Relaxed structures: YRu2Si2

In YRu2Si2, one Si atom in 10 was replaced by Al, Ge or Sb. All runs used one cell of 25 atoms, in which the atoms and the lattice relaxed.

YRu2Si2 (I4/mmm), relaxed in r2SCAN (VASP):
{"group": "I4/mmm", "cell": {"a": 4.168, "c": 9.534}, "sites": [["Ru", "4d", 0, 0.5, 0.25], ["Si", "4e", 0, 0, 0.3673], ["Y", "2a", 0, 0, 0]]}

Al substituting for Si in YRu2Si2 (I4/mmm), 1 in 10, relaxed in r2SCAN (VASP):
{"group": "I4", "cell": {"a": 9.37, "c": 9.527}, "sites": [["Al", "2a", 0, 0, 0.7684], ["Ru", "4b", 0, 0.5, 0.15], ["Ru", "8c", 0.0995, 0.7997, 0.1519], ["Ru", "8c", 0.102, 0.7964, 0.6455], ["Si", "2a", 0, 0, 0.0394], ["Si", "8c", 0.1004, 0.3009, 0.5334], ["Si", "8c", 0.1005, 0.3006, 0.2667], ["Y", "2a", 0, 0, 0.403], ["Y", "8c", 0.1005, 0.3014, 0.8997]]}

Al substituting for Si in YRu2Si2 (I4/mmm), 1 in 10, relaxed in PBEsol (Quantum ESPRESSO):
{"group": "I4", "cell": {"a": 9.293, "c": 9.498}, "sites": [["Al", "2a", 0, 0, 0.7711], ["Ru", "4b", 0, 0.5, 0.1499], ["Ru", "8c", 0.0995, 0.7995, 0.152], ["Ru", "8c", 0.1017, 0.7967, 0.6452], ["Si", "2a", 0, 0, 0.0387], ["Si", "8c", 0.1005, 0.301, 0.5317], ["Si", "8c", 0.1008, 0.3008, 0.2681], ["Y", "2a", 0, 0, 0.4024], ["Y", "8c", 0.1005, 0.3017, 0.9]]}

Ge substituting for Si in YRu2Si2 (I4/mmm), 1 in 10, relaxed in r2SCAN (VASP):
{"group": "I4", "cell": {"a": 9.336, "c": 9.564}, "sites": [["Ge", "2a", 0, 0, 0.7757], ["Ru", "4b", 0, 0.5, 0.1491], ["Ru", "8c", 0.1002, 0.7993, 0.1508], ["Ru", "8c", 0.1008, 0.7985, 0.6474], ["Si", "2a", 0, 0, 0.04], ["Si", "8c", 0.1001, 0.3002, 0.5319], ["Si", "8c", 0.1004, 0.3008, 0.2665], ["Y", "2a", 0, 0, 0.3986], ["Y", "8c", 0.1001, 0.3012, 0.9003]]}

Ge substituting for Si in YRu2Si2 (I4/mmm), 1 in 10, relaxed in PBEsol (Quantum ESPRESSO):
{"group": "I4", "cell": {"a": 9.259, "c": 9.533}, "sites": [["Ge", "2a", 0, 0, 0.7772], ["Ru", "4b", 0, 0.5, 0.149], ["Ru", "8c", 0.1003, 0.7991, 0.1509], ["Ru", "8c", 0.1006, 0.7987, 0.6473], ["Si", "2a", 0, 0, 0.0389], ["Si", "8c", 0.1001, 0.3002, 0.5303], ["Si", "8c", 0.1004, 0.3009, 0.268], ["Y", "2a", 0, 0, 0.3985], ["Y", "8c", 0.1, 0.3011, 0.9003]]}

Sb substituting for Si in YRu2Si2 (I4/mmm), 1 in 10, relaxed in r2SCAN (VASP):
{"group": "I4", "cell": {"a": 9.371, "c": 9.67}, "sites": [["Ru", "4b", 0, 0.5, 0.1479], ["Ru", "8c", 0.1008, 0.798, 0.1529], ["Ru", "8c", 0.1021, 0.7954, 0.6419], ["Sb", "2a", 0, 0, 0.784], ["Si", "2a", 0, 0, 0.0549], ["Si", "8c", 0.1008, 0.3021, 0.2657], ["Si", "8c", 0.1011, 0.3016, 0.5297], ["Y", "2a", 0, 0, 0.398], ["Y", "8c", 0.1014, 0.3071, 0.9017]]}

Sb substituting for Si in YRu2Si2 (I4/mmm), 1 in 10, relaxed in PBEsol (Quantum ESPRESSO):
{"group": "I4", "cell": {"a": 9.298, "c": 9.629}, "sites": [["Ru", "4b", 0, 0.5, 0.1478], ["Ru", "8c", 0.101, 0.7976, 0.153], ["Ru", "8c", 0.102, 0.7956, 0.6417], ["Sb", "2a", 0, 0, 0.7861], ["Si", "2a", 0, 0, 0.0546], ["Si", "8c", 0.1009, 0.3022, 0.2671], ["Si", "8c", 0.1011, 0.3016, 0.5281], ["Y", "2a", 0, 0, 0.3981], ["Y", "8c", 0.1011, 0.3068, 0.9015]]}
